Crystal record: Sr2CaTa3O9 (Cmmm)

This crystal was built from Sr2CaRu3O9 (Cmmm; itself made from SrRuO3 by substitution) by replacing Ru by Ti, then replacing Ti by Ta.

We optimised the atoms and lattice with plane-wave LDA in VASP, keeping the symmetry. For comparison we relaxed it with the machine-learned potential MACE-MPA-0.

Computing times, on virtual CPUs of a shared server
Method | k-points | One run
LDA (VASP) | 6×6×8 | 2.6 min on 6 CPUs
MACE-MPA-0 | n/a | under 1 s on 1 CPU
One run is the wall time to compute the 15-atom cell from scratch, at fixed geometry with those k-points, plus any analysis of its bands, orbitals and charges, which differs between methods.

The density of states is a broadened average over interpolated bands, and can be 20% or more from the value at the Fermi level itself.

Orthorhombic, Cmmm (No. 65), with a = 5.641 Å, b = 16.903 Å, c = 3.974 Å
O 8p (0.249, 0.0825, 0), 4j (0, 0.1653, 1/2), 2c (0, 1/2, 1/2), 4e (1/4, 1/4, 0)
Ca 2d (0, 0, 1/2)
Sr 4j (0, 0.3338, 1/2)
Ta 4i (0, 0.1659, 0), 2b (0, 1/2, 0)

Formation energy (eV/atom): LDA gives −3.259, MACE-MPA-0 gives −2.983
Volume per atom (Å³): LDA gives 12.63, MACE-MPA-0 gives 13.26
Density of states within 0.4 eV of E_F (states/eV per atom): LDA gives 0.22

It has no band gap in LDA, and the states at the Fermi level are mainly Ta d.

At 0 K, MACE-MPA-0 finds it unstable, with imaginary vibration at the zone centre (down to 114i cm⁻¹).